Computed properties of Hf2SnSe4Te2 (C2/m)

Hf2SnSe4Te2 was modelled from Hf2TiSe4Te2 (C2/m; itself made from HfSe2 by substitution) by replacing Ti by Sn.

VASP relaxed the cell in r2SCAN+D3(BJ), with PBE PAW potentials (Se, Sn_d, Te, Hf_pv), a 500 eV cutoff, Gaussian smearing of 0.1 eV. That geometry also served for LDA (VASP). A copy was also relaxed with rev-vdW-DF2 (Quantum ESPRESSO).

Computing times, on virtual CPUs of a shared Intel Xeon server
Method | k-points | One run
r2SCAN+D3(BJ) (VASP) | 8×8×4 | not given
r2SCAN+D3(BJ) (GPAW) | 8×8×4 | 9.4 min on 8 CPUs
rev-vdW-DF2 (Quantum ESPRESSO) | 8×8×4 | not given
LDA (VASP) | 8×8×4 | not given
r2SCAN+rVV10 (VASP) | 8×8×4 | not given
r2SCAN-L (VASP) | 8×8×4 | not given
HSE06+D3(BJ) (VASP) | 8×8×4 | not given
One run is the wall time to compute the 9-atom cell from scratch, at fixed geometry with those k-points, plus any analysis of its bands, orbitals and charges, which differs between methods. HSE06+D3(BJ) (VASP) takes its exact exchange from every second k-point along each axis.

The density of states is a broadened average over interpolated bands, and can be 20% or more from the value at the Fermi level itself.

The crystal is monoclinic (C2/m). Its primitive cell in JSON:
{"lattice_angstrom": [[0.0, -3.8292, 0.0], [-7.4822, 1.9146, -0.1449], [2.6873, 0.0, -8.7358]], "species": ["Sn", "Se", "Se", "Se", "Se", "Te", "Te", "Hf", "Hf"], "fractional": [[0.0, 0.0, 0.0], [0.8103, 0.6206, 0.8623], [0.1897, 0.3794, 0.1377], [0.4825, 0.965, 0.199], [0.5175, 0.035, 0.801], [0.8657, 0.7313, 0.4586], [0.1343, 0.2687, 0.5414], [0.6687, 0.3374, 0.3248], [0.3313, 0.6626, 0.6752]]}

Property | r2SCAN+D3(BJ) | rev-vdW-DF2 | LDA
Formation energy (eV/atom) | −0.959 | −0.807 | n/a
Volume per atom (Å³) | 27.98 | 27.78 | n/a
Density of states at E_F (states/eV per atom) | 0.19 | 0.30 | 0.28

It has no band gap in r2SCAN+D3(BJ), and the states at the Fermi level are mainly Se p, Te p and Hf d.